Relaxed structures: Ni2AuAlSb2

Biaxial strain was applied to Ni2AuAlSb2 in the (0001) plane. Positive strain is tensile. Indices refer to the conventional cell of the ordered crystal (R3m). On the cubic axes of the simpler crystal in which Al and Au aren't told apart, (0001) is of the type {111}. The atoms and the rest of the lattice relaxed, so that the only stress is the imposed one.

Ni2AuAlSb2 (R3m), -1.2% biaxial strain in the (0001) plane, relaxed in PBEsol (VASP):
{"group": "R3m", "cell": {"a": 4.111, "c": 21.355}, "sites": [["Al", "3a", 0, 0, 0.6245], ["Au", "3a", 0, 0, 0.1196], ["Ni", "3a", 0, 0, 0.5083], ["Ni", "3a", 0, 0, 0.9942], ["Sb", "3a", 0, 0, 0.3773], ["Sb", "3a", 0, 0, 0.8762]]}

Ni2AuAlSb2 (R3m), -2.4% biaxial strain in the (0001) plane, relaxed in PBEsol (VASP):
{"group": "R3m", "cell": {"a": 4.061, "c": 21.691}, "sites": [["Al", "3a", 0, 0, 0.3759], ["Au", "3a", 0, 0, 0.8816], ["Ni", "3a", 0, 0, 0.0061], ["Ni", "3a", 0, 0, 0.4915], ["Sb", "3a", 0, 0, 0.1225], ["Sb", "3a", 0, 0, 0.6224]]}

Ni2AuAlSb2 (R3m), -3.6% biaxial strain in the (0001) plane, relaxed in PBEsol (VASP):
{"group": "R3m", "cell": {"a": 4.011, "c": 22.048}, "sites": [["Al", "3a", 0, 0, 0.6237], ["Au", "3a", 0, 0, 0.1175], ["Ni", "3a", 0, 0, 0.5086], ["Ni", "3a", 0, 0, 0.9936], ["Sb", "3a", 0, 0, 0.3778], ["Sb", "3a", 0, 0, 0.8788]]}

Ni2AuAlSb2 (R3m), -3.6% biaxial strain in the (0001) plane, other dimensions held, relaxed in PBEsol (VASP):
{"group": "R3m", "cell": {"a": 4.011, "c": 21.038}, "sites": [["Al", "3a", 0, 0, 0.6244], ["Au", "3a", 0, 0, 0.1193], ["Ni", "3a", 0, 0, 0.508], ["Ni", "3a", 0, 0, 0.9941], ["Sb", "3a", 0, 0, 0.3773], ["Sb", "3a", 0, 0, 0.8768]]}
